Relaxed structures: Ca3MgIn4

Films of Ca3MgIn4 with (110) faces were cut to different thicknesses. Each has the bulk's composition, and bare surfaces. The in-plane lattice was held at the bulk's, and all atoms relaxed.

Ca3MgIn4 (P4/mmm), relaxed in PBEsol:
{"group": "P4/mmm", "cell": {"a": 3.715, "c": 15.074}, "sites": [["Ca", "1a", 0, 0, 0], ["Ca", "2g", 0, 0, 0.259], ["In", "2h", 0.5, 0.5, 0.1251], ["In", "2h", 0.5, 0.5, 0.3937], ["Mg", "1b", 0, 0, 0.5]]}

Ca3MgIn4 (P4/mmm), relaxed in r2SCAN+D3(BJ):
{"group": "P4/mmm", "cell": {"a": 3.727, "c": 15.065}, "sites": [["Ca", "1a", 0, 0, 0], ["Ca", "2g", 0, 0, 0.2594], ["In", "2h", 0.5, 0.5, 0.1249], ["In", "2h", 0.5, 0.5, 0.3949], ["Mg", "1b", 0, 0, 0.5]]}

The (110) surface of Ca3MgIn4 (P4/mmm), 5.3 Å film, relaxed in r2SCAN (doubtful: the cells may differ in a second way, such as a distortion that only some of them made, so their differences needn't come from the stated change):
16
Lattice="15.1837 0 0 0 5.3137 0 0 0 15.6263" pbc="T T F"
Ca 0 2.657 6.062
Mg 7.592 2.657 6.323
Ca 3.995 2.657 6.401
Ca 11.188 2.657 6.401
In 6.044 0 6.597
In 9.14 0 6.597
In 1.764 0 6.781
In 13.419 0 6.781
In 1.764 2.657 8.846
In 13.419 2.657 8.846
In 6.044 2.657 9.03
In 9.14 2.657 9.03
Ca 3.995 0 9.225
Ca 11.188 0 9.225
Mg 7.592 0 9.303
Ca 0 0 9.565

The (110) surface of Ca3MgIn4 (P4/mmm), 5.3 Å film, relaxed in PBEsol (doubtful: the cells may differ in a second way, such as a distortion that only some of them made, so their differences needn't come from the stated change):
16
Lattice="15.0766 0 0 0 5.2534 0 0 0 15.6263" pbc="T T F"
Ca 0 2.627 6
Mg 7.538 2.627 6.276
Ca 3.948 2.627 6.424
Ca 11.128 2.627 6.424
In 5.992 0 6.641
In 9.085 0 6.641
In 1.716 0 6.819
In 13.361 0 6.819
In 1.716 2.627 8.808
In 13.361 2.627 8.808
In 5.992 2.627 8.986
In 9.085 2.627 8.986
Ca 3.948 0 9.202
Ca 11.128 0 9.202
Mg 7.538 0 9.35
Ca 0 0 9.627

The (110) surface of Ca3MgIn4 (P4/mmm), 7.9 Å film, relaxed in r2SCAN (doubtful: the cell's symmetry or starting geometry may have kept it from a lower structure):
24
Lattice="15.1837 0 0 0 5.3137 0 0 0 18.2527" pbc="T T F"
Ca 0 2.657 6.319
Ca 3.961 2.657 6.368
Ca 11.222 2.657 6.368
In 1.904 0 6.471
In 6.051 0 6.491
In 9.133 0 6.491
In 13.28 0 6.471
Mg 7.592 2.657 6.599
Ca 0 0 9.126
Ca 3.936 0 9.126
Mg 7.592 0 9.126
Ca 11.248 0 9.126
In 1.934 2.657 9.126
In 5.918 2.657 9.126
In 9.266 2.657 9.126
In 13.25 2.657 9.126
Mg 7.592 2.657 11.653
In 1.904 0 11.782
In 6.051 0 11.761
In 9.133 0 11.761
In 13.28 0 11.782
Ca 0 2.657 11.934
Ca 3.961 2.657 11.884
Ca 11.222 2.657 11.884

The (110) surface of Ca3MgIn4 (P4/mmm), 7.9 Å film, relaxed in PBEsol (doubtful: the cell's symmetry or starting geometry may have kept it from a lower structure):
24
Lattice="15.0766 0 0 0 5.2534 0 0 0 18.2527" pbc="T T F"
Ca 0 2.627 6.359
Ca 3.94 2.627 6.399
Ca 11.137 2.627 6.399
In 1.924 0 6.519
In 5.983 0 6.516
In 9.094 0 6.516
In 13.153 0 6.519
Mg 7.538 2.627 6.569
Ca 0 0 9.126
Ca 3.921 0 9.126
Mg 7.538 0 9.126
Ca 11.156 0 9.126
In 1.923 2.627 9.126
In 5.888 2.627 9.126
In 9.188 2.627 9.126
In 13.153 2.627 9.126
In 1.924 0 11.734
In 5.983 0 11.737
In 9.094 0 11.737
In 13.153 0 11.734
Mg 7.538 2.627 11.683
Ca 0 2.627 11.894
Ca 3.94 2.627 11.854
Ca 11.137 2.627 11.854

The (110) surface of Ca3MgIn4 (P4/mmm), 10.5 Å film, relaxed in r2SCAN (doubtful: the cells may differ in a second way, such as a distortion that only some of them made, so their differences needn't come from the stated change):
32
Lattice="15.1837 0 0 0 5.3137 0 0 0 20.879" pbc="T T F"
Ca 0 2.657 6.037
Ca 4.026 2.657 6.295
Ca 11.158 2.657 6.295
In 1.902 0 6.526
In 13.282 0 6.526
Mg 7.592 2.657 6.486
In 6.049 0 6.648
In 9.135 0 6.648
In 1.854 2.657 8.754
In 13.33 2.657 8.754
In 5.927 2.657 9.05
In 9.257 2.657 9.05
Ca 3.86 0 9.197
Ca 11.323 0 9.197
Ca 0 0 9.264
Mg 7.592 0 9.308
Ca 0 2.657 11.615
Mg 7.592 2.657 11.571
Ca 3.86 2.657 11.682
Ca 11.323 2.657 11.682
In 5.927 0 11.829
In 9.257 0 11.829
In 1.854 0 12.125
In 13.33 0 12.125
In 6.049 2.657 14.231
In 9.135 2.657 14.231
Mg 7.592 0 14.393
In 1.902 2.657 14.353
In 13.282 2.657 14.353
Ca 4.026 0 14.584
Ca 11.158 0 14.584
Ca 0 0 14.842

The (110) surface of Ca3MgIn4 (P4/mmm), 10.5 Å film, relaxed in PBEsol (doubtful: the cells may differ in a second way, such as a distortion that only some of them made, so their differences needn't come from the stated change):
32
Lattice="15.0766 0 0 0 5.2534 0 0 0 20.879" pbc="T T F"
Ca 0 2.627 6.077
Ca 3.962 2.627 6.324
Ca 11.115 2.627 6.324
Mg 7.538 2.627 6.449
In 1.895 0 6.573
In 13.182 0 6.573
In 5.97 0 6.739
In 9.107 0 6.739
In 1.835 2.627 8.78
In 13.242 2.627 8.78
In 5.86 2.627 9.011
In 9.217 2.627 9.011
Ca 3.814 0 9.222
Ca 11.263 0 9.222
Ca 0 0 9.277
Mg 7.538 0 9.357
Mg 7.538 2.627 11.522
Ca 0 2.627 11.602
Ca 3.814 2.627 11.657
Ca 11.263 2.627 11.657
In 5.86 0 11.868
In 9.217 0 11.868
In 1.835 0 12.099
In 13.242 0 12.099
In 5.97 2.627 14.14
In 9.107 2.627 14.14
In 1.895 2.627 14.306
In 13.182 2.627 14.306
Mg 7.538 0 14.43
Ca 3.962 0 14.555
Ca 11.115 0 14.555
Ca 0 0 14.802

The (110) surface of Ca3MgIn4 (P4/mmm), 13.1 Å film, relaxed in r2SCAN (doubtful: the cell's symmetry or starting geometry may have kept it from a lower structure):
40
Lattice="15.1837 0 0 0 5.3137 0 0 0 23.5053" pbc="T T F"
Ca 0 2.657 6.099
Ca 3.986 2.657 6.315
Ca 11.198 2.657 6.315
In 1.899 0 6.411
In 13.285 0 6.411
In 6.035 0 6.61
In 9.149 0 6.61
Mg 7.592 2.657 6.625
In 1.851 2.657 8.853
In 13.333 2.657 8.853
Ca 0 0 9.074
Ca 3.862 0 9.141
Ca 11.321 0 9.141
In 5.9 2.657 9.132
In 9.284 2.657 9.132
Mg 7.592 0 9.24
In 1.788 0 11.753
In 5.936 0 11.753
In 9.248 0 11.753
In 13.396 0 11.753
Ca 0 2.657 11.753
Ca 3.786 2.657 11.753
Mg 7.592 2.657 11.753
Ca 11.398 2.657 11.753
Mg 7.592 0 14.266
Ca 0 0 14.431
Ca 3.862 0 14.365
Ca 11.321 0 14.365
In 5.9 2.657 14.373
In 9.284 2.657 14.373
In 1.851 2.657 14.653
In 13.333 2.657 14.653
In 6.035 0 16.895
In 9.149 0 16.895
Mg 7.592 2.657 16.881
In 1.899 0 17.095
In 13.285 0 17.095
Ca 3.986 2.657 17.19
Ca 11.198 2.657 17.19
Ca 0 2.657 17.406

The (110) surface of Ca3MgIn4 (P4/mmm), 13.1 Å film, relaxed in PBEsol (doubtful: the cell's symmetry or starting geometry may have kept it from a lower structure):
40
Lattice="15.0766 0 0 0 5.2534 0 0 0 23.5053" pbc="T T F"
Ca 0 2.627 6.179
Ca 3.944 2.627 6.377
Ca 11.132 2.627 6.377
In 1.901 0 6.501
In 13.175 0 6.501
Mg 7.538 2.627 6.617
In 5.969 0 6.676
In 9.107 0 6.676
In 1.84 2.627 8.9
In 13.236 2.627 8.9
Ca 0 0 9.114
In 5.854 2.627 9.144
In 9.223 2.627 9.144
Ca 3.834 0 9.172
Ca 11.243 0 9.172
Mg 7.538 0 9.273
In 1.795 0 11.753
In 5.869 0 11.753
In 9.207 0 11.753
In 13.282 0 11.753
Ca 0 2.627 11.753
Ca 3.764 2.627 11.753
Mg 7.538 2.627 11.753
Ca 11.313 2.627 11.753
Mg 7.538 0 14.232
Ca 3.834 0 14.333
Ca 11.243 0 14.333
Ca 0 0 14.391
In 5.854 2.627 14.361
In 9.223 2.627 14.361
In 1.84 2.627 14.605
In 13.236 2.627 14.605
In 5.969 0 16.83
In 9.107 0 16.83
Mg 7.538 2.627 16.888
In 1.901 0 17.005
In 13.175 0 17.005
Ca 3.944 2.627 17.129
Ca 11.132 2.627 17.129
Ca 0 2.627 17.326

The (110) surface of Ca3MgIn4 (P4/mmm), 13.1 Å film, relaxed in r2SCAN+D3(BJ) (doubtful: the cell's symmetry or starting geometry may have kept it from a lower structure):
40
Lattice="15.0702 0 0 0 5.2696 0 0 0 23.5053" pbc="T T F"
Ca 0 2.635 6.114
Ca 3.958 2.635 6.329
Ca 11.112 2.635 6.329
In 1.894 0 6.45
In 13.176 0 6.45
In 5.981 0 6.633
In 9.089 0 6.633
Mg 7.535 2.635 6.64
In 1.84 2.635 8.868
In 13.23 2.635 8.868
Ca 0 0 9.095
In 5.855 2.635 9.145
In 9.215 2.635 9.145
Ca 3.837 0 9.163
Ca 11.233 0 9.163
Mg 7.535 0 9.251
In 1.78 0 11.753
In 5.89 0 11.753
In 9.18 0 11.753
In 13.29 0 11.753
Ca 0 2.635 11.753
Ca 3.76 2.635 11.753
Mg 7.535 2.635 11.753
Ca 11.31 2.635 11.753
Ca 3.837 0 14.342
Mg 7.535 0 14.254
Ca 11.233 0 14.342
Ca 0 0 14.41
In 5.855 2.635 14.36
In 9.215 2.635 14.36
In 1.84 2.635 14.637
In 13.23 2.635 14.637
In 5.981 0 16.873
In 9.089 0 16.873
Mg 7.535 2.635 16.866
In 1.894 0 17.056
In 13.176 0 17.056
Ca 3.958 2.635 17.177
Ca 11.112 2.635 17.177
Ca 0 2.635 17.391
